Relaxed structures from a DFT study of Sn on S's site in MoS2 (R3m)

They can include metastable forms and reference structures, such as a clean host or a free molecule. Learned potentials proposed many of the starting structures, and made any amorphous part.

A periodic cell (Mo16S31Sn, charge +1, net moment 3 μB), relaxed in HSE06:
48
Lattice="6.3508 -3.6667 -6.1949 0 7.3333 -6.1949 6.3508 3.6667 6.1949" pbc="T T T"
S 6.352 -1.838 -7.732
S 6.353 3.668 -7.719
S 1.586 6.421 -7.733
S 11.119 6.421 -7.733
Mo 3.195 1.84 -6.223
Mo 6.353 1.808 -6.242
Mo 4.745 4.594 -6.241
Mo 7.962 4.593 -6.242
Mo 0.002 7.331 -6.193
Mo 6.353 7.312 -6.21
S 6.353 -1.834 -4.662
S 4.767 0.937 -4.675
S 7.939 0.937 -4.675
S 3.189 3.657 -4.675
S 9.517 3.657 -4.675
S 1.589 6.411 -4.662
S 4.779 6.402 -4.667
S 7.927 6.402 -4.667
S 11.117 6.411 -4.662
Sn 6.352 3.678 -3.964
S 4.754 -0.908 -1.562
S 7.951 -0.908 -1.562
S 1.586 4.568 -1.568
S 4.771 4.577 -1.553
S 7.933 4.576 -1.553
S 11.119 4.568 -1.569
S 3.186 7.344 -1.57
S 6.352 7.348 -1.552
S 9.519 7.344 -1.57
S 3.165 1.824 -1.545
S 6.352 1.83 -1.542
S 9.54 1.824 -1.546
Mo 3.177 -0.003 -0.004
Mo 9.53 -0.003 -0.004
Mo 1.589 2.747 -0.007
Mo 4.76 2.744 -0.018
Mo 7.946 2.744 -0.018
Mo 11.117 2.747 -0.008
Mo 3.16 5.506 -0.028
Mo 6.353 5.505 -0.024
Mo 4.766 8.249 -0.012
Mo 7.941 8.249 -0.012
S 3.18 1.835 1.528
S 6.353 1.828 1.511
S 9.525 1.835 1.528
S 4.76 4.588 1.506
S 7.946 4.588 1.505
S 6.353 7.327 1.521

A periodic cell (Mo16S31Sn, charge +2), relaxed in DD-RSH-CAM:
48
Lattice="6.3508 -3.6667 -6.1949 0 7.3333 -6.1949 6.3508 3.6667 6.1949" pbc="T T T"
Mo 6.352 3.66 -12.367
S 6.352 3.665 -7.856
S 6.352 -1.847 -7.718
S 1.584 6.421 -7.715
S 11.119 6.42 -7.715
Mo 6.356 1.843 -6.342
Mo 4.811 4.568 -6.312
Mo 7.895 4.565 -6.313
Mo 4.774 -0.915 -6.19
Mo 7.932 -0.916 -6.189
Mo 3.228 1.866 -6.232
Mo 9.481 1.864 -6.23
Mo 1.605 4.581 -6.2
Mo 11.101 4.581 -6.198
Mo 3.184 7.318 -6.182
Mo 6.352 7.284 -6.215
Mo 9.522 7.318 -6.182
S 6.352 -1.829 -4.65
S 4.819 1.003 -4.716
S 7.889 1.002 -4.714
S 3.263 3.663 -4.699
S 9.442 3.66 -4.697
S 4.816 6.343 -4.69
S 7.887 6.342 -4.69
S 1.596 6.403 -4.648
S 11.108 6.404 -4.646
Sn 6.362 3.721 -3.736
S 4.739 -0.915 -1.58
S 7.964 -0.916 -1.58
S 1.585 4.543 -1.602
S 11.122 4.544 -1.603
S 3.177 7.349 -1.595
S 9.527 7.351 -1.597
S 3.16 1.818 -1.523
S 6.351 1.824 -1.504
S 9.545 1.817 -1.523
S 4.74 4.584 -1.516
S 7.963 4.585 -1.517
S 6.351 7.348 -1.536
Mo 4.754 2.745 0.007
Mo 7.952 2.745 0.006
Mo 6.353 5.513 -0.004
S 3.175 1.835 1.542
S 6.353 1.811 1.526
S 9.53 1.836 1.542
S 4.737 4.608 1.515
S 7.971 4.61 1.513
S 6.353 7.332 1.532

A periodic cell (Mo16S31Sn, charge +1, net moment 1 μB), relaxed in DD-RSH-CAM:
48
Lattice="6.3508 -3.6667 -6.1949 0 7.3333 -6.1949 6.3508 3.6667 6.1949" pbc="T T T"
Mo 6.353 3.665 -12.378
S 6.352 3.676 -7.787
S 6.352 -1.836 -7.721
S 1.586 6.426 -7.725
S 11.117 6.425 -7.724
Mo 6.358 1.835 -6.308
Mo 4.749 4.564 -6.278
Mo 7.957 4.558 -6.278
Mo 4.77 -0.912 -6.192
Mo 7.936 -0.913 -6.192
Mo 3.204 1.854 -6.224
Mo 9.505 1.852 -6.224
Mo 3.178 7.325 -6.19
Mo 6.352 7.305 -6.197
Mo 9.528 7.324 -6.188
S 6.353 -1.828 -4.654
S 4.798 0.988 -4.699
S 7.913 0.984 -4.697
S 3.206 3.655 -4.681
S 9.499 3.652 -4.68
S 1.592 6.405 -4.659
S 4.791 6.361 -4.678
S 7.911 6.356 -4.678
S 11.114 6.405 -4.657
Sn 6.351 3.704 -3.891
S 4.756 -0.902 -1.562
S 7.948 -0.905 -1.56
S 1.592 4.556 -1.588
S 11.115 4.558 -1.587
S 3.193 7.335 -1.59
S 6.352 7.342 -1.552
S 9.512 7.336 -1.591
S 3.162 1.823 -1.529
S 6.353 1.827 -1.517
S 9.543 1.822 -1.528
S 4.752 4.575 -1.535
S 7.952 4.574 -1.536
Mo 4.759 2.745 -0.001
Mo 7.948 2.744 -0.001
Mo 6.353 5.507 -0.018
Mo 4.763 8.245 -0.014
Mo 7.943 8.245 -0.016
S 3.178 1.836 1.54
S 6.353 1.826 1.529
S 9.528 1.837 1.541
S 4.753 4.599 1.512
S 7.954 4.6 1.511
S 6.353 7.329 1.52

A periodic cell (Mo16S31Sn, net moment 2 μB), relaxed in DD-RSH-CAM:
48
Lattice="6.3508 -3.6667 -6.1949 0 7.3333 -6.1949 6.3508 3.6667 6.1949" pbc="T T T"
S 6.353 3.67 -7.766
S 6.352 -1.837 -7.73
S 1.591 6.419 -7.728
S 11.113 6.418 -7.728
Mo 6.355 1.814 -6.287
Mo 4.763 4.59 -6.268
Mo 7.943 4.588 -6.268
Mo 4.766 -0.914 -6.202
Mo 3.199 1.842 -6.207
Mo 9.509 1.84 -6.206
Mo 0.002 7.33 -6.195
Mo 3.184 7.33 -6.197
Mo 6.353 7.318 -6.194
Mo 9.522 7.33 -6.197
S 6.353 -1.831 -4.667
S 4.79 0.954 -4.684
S 7.917 0.953 -4.682
S 3.215 3.664 -4.676
S 9.49 3.663 -4.676
S 1.593 6.409 -4.666
S 4.786 6.385 -4.671
S 7.919 6.384 -4.671
S 11.112 6.409 -4.665
Sn 6.353 3.65 -3.966
S 4.763 -0.899 -1.565
S 7.941 -0.9 -1.564
S 1.604 4.564 -1.579
S 11.102 4.565 -1.579
S 3.186 7.327 -1.571
S 9.519 7.328 -1.573
S 3.169 1.827 -1.539
S 6.352 1.825 -1.525
S 9.536 1.827 -1.538
S 4.749 4.585 -1.535
S 7.954 4.585 -1.536
S 6.352 7.342 -1.547
Mo 4.763 2.75 -0.009
Mo 7.943 2.75 -0.01
Mo 1.59 2.752 -0.006
Mo 6.353 5.504 -0.017
Mo 4.76 8.245 -0.011
Mo 7.946 8.245 -0.012
S 3.18 1.836 1.531
S 6.353 1.833 1.527
S 9.526 1.837 1.531
S 4.761 4.592 1.519
S 7.946 4.593 1.517
S 6.353 7.33 1.523

A periodic cell (Mo16S31Sn, charge -1, net moment 1 μB), relaxed in DD-RSH-CAM:
48
Lattice="6.3508 -3.6667 -6.1949 0 7.3333 -6.1949 6.3508 3.6667 6.1949" pbc="T T T"
S 6.352 -1.83 -7.741
S 6.353 3.673 -7.672
S 1.593 6.417 -7.739
S 7.931 6.423 -7.731
S 11.111 6.417 -7.738
Mo 6.353 1.793 -6.236
Mo 4.722 4.588 -6.202
Mo 7.984 4.588 -6.202
S 6.353 -1.83 -4.683
S 4.764 0.929 -4.674
S 7.942 0.929 -4.674
S 3.17 3.657 -4.658
S 9.535 3.657 -4.657
S 1.59 6.412 -4.68
S 4.77 6.415 -4.659
S 7.936 6.414 -4.658
S 11.115 6.412 -4.679
Sn 6.353 3.671 -4.124
S 3.175 1.831 -1.553
S 6.353 1.837 -1.558
S 9.529 1.83 -1.552
S 1.605 4.579 -1.556
S 4.763 4.577 -1.562
S 7.941 4.577 -1.562
S 11.1 4.578 -1.557
S 6.352 7.337 -1.558
S 4.773 -0.91 -1.537
S 3.185 7.318 -1.548
S 9.52 7.319 -1.549
Mo 3.184 0.005 -0.011
Mo 6.353 0.009 0.008
Mo 9.522 0.005 -0.011
Mo 1.599 2.751 -0.015
Mo 4.773 2.752 -0.027
Mo 7.933 2.751 -0.027
Mo 11.108 2.75 -0.016
Mo 3.186 5.499 -0.008
Mo 6.353 5.494 -0.032
Mo 9.523 5.5 -0.009
Mo 4.771 8.241 -0.02
Mo 7.936 8.241 -0.02
S 3.188 1.84 1.521
S 6.353 1.849 1.525
S 9.518 1.84 1.521
S 4.777 4.581 1.514
S 7.93 4.582 1.513
S 6.353 7.325 1.514
Mo 6.353 3.665 6.18

A periodic cell (Mo16S31Sn, charge -2), relaxed in DD-RSH-CAM:
48
Lattice="6.3508 -3.6667 -6.1949 0 7.3333 -6.1949 6.3508 3.6667 6.1949" pbc="T T T"
S 6.352 -1.832 -7.739
S 6.353 3.668 -7.681
S 1.595 6.414 -7.739
S 11.11 6.414 -7.738
Mo 3.178 1.826 -6.187
Mo 6.353 1.783 -6.232
Mo 4.725 4.609 -6.229
Mo 7.981 4.608 -6.228
S 6.353 -1.835 -4.682
S 4.772 0.917 -4.664
S 7.934 0.917 -4.664
S 3.186 3.669 -4.664
S 9.52 3.669 -4.664
S 1.592 6.412 -4.682
S 4.766 6.414 -4.662
S 7.939 6.414 -4.661
S 11.114 6.413 -4.681
Sn 6.351 3.662 -4.134
S 3.18 1.834 -1.554
S 6.353 1.825 -1.553
S 9.525 1.834 -1.554
S 1.613 4.578 -1.555
S 4.755 4.588 -1.551
S 7.949 4.587 -1.553
S 11.092 4.578 -1.556
S 6.352 7.336 -1.555
S 4.779 -0.891 -1.549
S 7.926 -0.892 -1.548
S 3.19 7.309 -1.544
S 9.515 7.309 -1.546
Mo 3.183 0.007 -0.015
Mo 6.353 0.01 0.012
Mo 9.523 0.007 -0.014
Mo 1.598 2.747 -0.016
Mo 11.108 2.748 -0.016
Mo 4.774 2.752 -0.025
Mo 7.933 2.752 -0.025
Mo 3.179 5.492 0.009
Mo 6.353 5.492 -0.028
Mo 4.769 8.24 -0.017
Mo 7.937 8.24 -0.018
S 3.187 1.837 1.521
S 6.353 1.847 1.526
S 9.519 1.837 1.521
S 4.777 4.578 1.521
S 7.93 4.578 1.519
S 6.353 7.321 1.518
Mo 6.353 3.663 6.177

A periodic cell (Mo16S31Sn, charge +4), relaxed in DD-RSH-CAM:
48
Lattice="6.3508 -3.6667 -6.1949 0 7.3333 -6.1949 6.3508 3.6667 6.1949" pbc="T T T"
Mo 6.354 3.661 -12.358
S 3.175 3.722 -7.781
S 6.354 3.671 -7.789
S 6.354 -1.852 -7.719
S 1.577 6.426 -7.719
S 11.132 6.426 -7.72
Mo 6.353 1.848 -6.276
Mo 3.232 1.859 -6.266
Mo 9.473 1.859 -6.266
Mo 4.788 4.568 -6.266
Mo 7.925 4.571 -6.27
Mo 6.353 7.272 -6.251
Mo 1.596 4.59 -6.192
Mo 11.113 4.591 -6.193
Mo 3.171 7.322 -6.182
Mo 9.537 7.322 -6.183
S 4.786 0.977 -4.707
S 7.918 0.977 -4.707
S 3.224 3.647 -4.697
S 9.481 3.651 -4.699
S 4.809 6.368 -4.688
S 7.9 6.367 -4.691
S 6.353 -1.831 -4.648
S 1.592 6.41 -4.637
S 11.115 6.411 -4.638
Sn 6.325 3.724 -3.66
S 4.723 -0.93 -1.574
S 7.985 -0.927 -1.576
S 1.554 4.553 -1.584
S 11.152 4.552 -1.585
S 3.183 7.388 -1.588
S 3.153 1.806 -1.539
S 6.352 1.842 -1.534
S 9.554 1.807 -1.54
S 4.784 4.569 -1.539
S 7.919 4.569 -1.545
S 6.354 7.37 -1.537
Mo 1.588 2.74 -0.004
Mo 4.753 2.737 -0.017
Mo 7.953 2.738 -0.02
Mo 11.119 2.74 -0.004
Mo 6.354 5.512 -0.021
S 3.177 1.836 1.534
S 6.354 1.799 1.492
S 9.528 1.837 1.532
S 4.731 4.6 1.487
S 7.974 4.599 1.486
S 6.354 7.327 1.53

A periodic cell (Mo16S31Sn, charge +3, net moment 1 μB), relaxed in DD-RSH-CAM:
48
Lattice="6.3508 -3.6667 -6.1949 0 7.3333 -6.1949 6.3508 3.6667 6.1949" pbc="T T T"
Mo 6.353 3.662 -12.363
S 6.352 3.666 -7.82
S 6.352 -1.849 -7.718
S 1.58 6.425 -7.718
S 11.124 6.425 -7.718
Mo 6.355 1.841 -6.308
Mo 3.231 1.863 -6.25
Mo 4.796 4.569 -6.289
Mo 7.911 4.568 -6.292
Mo 4.771 -0.92 -6.192
Mo 7.935 -0.921 -6.191
Mo 9.477 1.862 -6.249
Mo 1.599 4.586 -6.199
Mo 11.107 4.586 -6.198
Mo 3.177 7.32 -6.181
Mo 6.352 7.278 -6.23
Mo 9.528 7.32 -6.181
S 4.802 0.99 -4.71
S 7.905 0.989 -4.709
S 3.241 3.657 -4.7
S 9.464 3.655 -4.7
S 4.81 6.355 -4.688
S 7.894 6.353 -4.689
S 6.352 -1.831 -4.647
S 1.593 6.406 -4.644
S 11.112 6.406 -4.643
Sn 6.361 3.734 -3.704
S 4.73 -0.921 -1.577
S 7.974 -0.92 -1.578
S 1.569 4.545 -1.594
S 11.137 4.545 -1.595
S 3.179 7.367 -1.595
S 9.526 7.37 -1.594
S 3.156 1.813 -1.53
S 6.352 1.833 -1.518
S 9.549 1.813 -1.53
S 4.763 4.574 -1.53
S 7.941 4.575 -1.53
S 6.352 7.358 -1.54
Mo 4.753 2.74 -0.003
Mo 7.953 2.74 -0.004
Mo 6.353 5.513 -0.013
S 3.175 1.835 1.54
S 6.352 1.805 1.511
S 9.53 1.835 1.54
S 4.733 4.605 1.501
S 7.973 4.606 1.5
S 6.353 7.33 1.529

A periodic cell (Mo16S31Sn), relaxed in DD-RSH-CAM:
48
Lattice="6.3508 -3.6667 -6.1949 0 7.3333 -6.1949 6.3508 3.6667 6.1949" pbc="T T T"
S 6.352 -1.826 -7.731
S 6.353 3.688 -7.72
S 4.768 6.41 -7.72
S 7.936 6.409 -7.719
Mo 6.353 1.829 -6.289
Mo 4.762 -0.905 -6.2
Mo 4.715 4.541 -6.214
Mo 7.992 4.54 -6.214
Mo 3.181 7.33 -6.19
Mo 6.353 7.32 -6.176
Mo 9.525 7.33 -6.19
S 6.352 -1.82 -4.674
S 4.777 0.976 -4.697
S 7.928 0.978 -4.697
S 3.16 3.646 -4.656
S 9.546 3.646 -4.655
S 1.587 6.408 -4.671
S 4.775 6.374 -4.66
S 7.93 6.373 -4.66
S 11.12 6.408 -4.67
Sn 6.357 3.692 -4.041
S 1.599 4.574 -1.576
S 4.756 4.569 -1.559
S 7.948 4.57 -1.56
S 11.105 4.573 -1.579
S 3.191 7.326 -1.571
S 6.352 7.34 -1.567
S 9.515 7.327 -1.572
S 1.593 -0.907 -1.537
S 11.111 -0.907 -1.537
S 3.166 1.824 -1.537
S 6.352 1.832 -1.536
S 9.538 1.823 -1.537
Mo 0.002 0.002 -0.002
Mo 4.768 2.749 -0.017
Mo 7.938 2.749 -0.018
Mo 1.592 2.762 -0.005
Mo 3.181 5.519 -0.024
Mo 6.353 5.501 -0.038
Mo 9.528 5.52 -0.026
Mo 4.774 8.242 -0.024
Mo 7.933 8.241 -0.025
S 3.182 1.844 1.53
S 6.353 1.843 1.529
S 9.523 1.844 1.53
S 4.771 4.594 1.506
S 7.937 4.594 1.505
S 6.353 7.326 1.509

A periodic cell (Mo16S31Sn, charge +2, net moment 2 μB), relaxed in DD-RSH-CAM:
48
Lattice="6.3508 -3.6667 -6.1949 0 7.3333 -6.1949 6.3508 3.6667 6.1949" pbc="T T T"
Mo 6.353 3.664 -12.375
S 6.352 3.673 -7.761
S 6.352 -1.84 -7.72
S 11.121 6.425 -7.727
Mo 6.355 1.847 -6.269
Mo 4.742 4.56 -6.261
Mo 7.963 4.556 -6.261
Mo 4.77 -0.917 -6.189
Mo 7.936 -0.918 -6.19
Mo 3.206 1.859 -6.24
Mo 9.501 1.857 -6.24
Mo 3.175 7.323 -6.19
Mo 6.353 7.299 -6.209
Mo 9.532 7.322 -6.189
S 6.353 -1.832 -4.652
S 4.783 0.979 -4.698
S 7.926 0.977 -4.698
S 9.516 3.65 -4.679
S 3.19 3.651 -4.679
S 1.589 6.404 -4.658
S 4.794 6.367 -4.674
S 7.91 6.364 -4.675
S 11.117 6.404 -4.657
Sn 6.353 3.754 -3.85
S 4.75 -0.913 -1.559
S 7.955 -0.915 -1.557
S 1.567 4.56 -1.574
S 11.138 4.56 -1.573
S 3.189 7.35 -1.593
S 6.352 7.349 -1.557
S 9.516 7.35 -1.593
S 1.583 -0.908 -1.533
S 3.156 1.817 -1.533
S 6.353 1.833 -1.53
S 9.549 1.816 -1.532
S 4.767 4.569 -1.546
S 7.937 4.568 -1.546
Mo 4.758 2.741 -0.011
Mo 7.948 2.741 -0.011
Mo 6.353 5.508 -0.027
Mo 4.766 8.244 -0.017
Mo 7.94 8.244 -0.018
S 3.18 1.833 1.534
S 6.352 1.822 1.514
S 9.525 1.834 1.535
S 4.749 4.598 1.498
S 7.957 4.598 1.498
S 6.353 7.328 1.518

A periodic cell (Mo16S31Sn, charge +1, net moment 3 μB), relaxed in DD-RSH-CAM:
48
Lattice="6.3508 -3.6667 -6.1949 0 7.3333 -6.1949 6.3508 3.6667 6.1949" pbc="T T T"
S 6.353 -1.838 -7.73
S 6.353 3.669 -7.722
S 1.586 6.421 -7.732
S 11.119 6.421 -7.732
Mo 3.197 1.841 -6.223
Mo 6.353 1.809 -6.246
Mo 9.51 1.84 -6.222
Mo 4.746 4.593 -6.245
Mo 7.961 4.593 -6.245
Mo 0.002 7.331 -6.192
Mo 6.353 7.31 -6.209
S 6.353 -1.834 -4.663
S 4.768 0.938 -4.676
S 7.938 0.938 -4.676
S 3.191 3.657 -4.676
S 9.515 3.658 -4.675
S 1.589 6.411 -4.663
S 4.779 6.4 -4.668
S 7.927 6.4 -4.668
S 11.116 6.411 -4.662
Sn 6.352 3.678 -3.958
S 4.754 -0.906 -1.563
S 7.951 -0.906 -1.563
S 1.587 4.568 -1.569
S 7.934 4.577 -1.55
S 11.119 4.568 -1.57
S 3.187 7.344 -1.571
S 6.352 7.349 -1.551
S 9.518 7.345 -1.571
S 3.165 1.824 -1.545
S 6.352 1.83 -1.538
S 9.54 1.824 -1.545
S 4.771 4.577 -1.55
Mo 3.177 -0.003 -0.004
Mo 9.53 -0.003 -0.004
Mo 1.59 2.747 -0.008
Mo 4.76 2.744 -0.017
Mo 7.946 2.744 -0.017
Mo 11.116 2.747 -0.008
Mo 6.353 5.505 -0.024
Mo 4.766 8.249 -0.012
Mo 7.941 8.248 -0.013
S 3.18 1.835 1.528
S 6.353 1.827 1.511
S 9.526 1.835 1.528
S 4.759 4.588 1.506
S 7.947 4.588 1.505
S 6.353 7.328 1.521
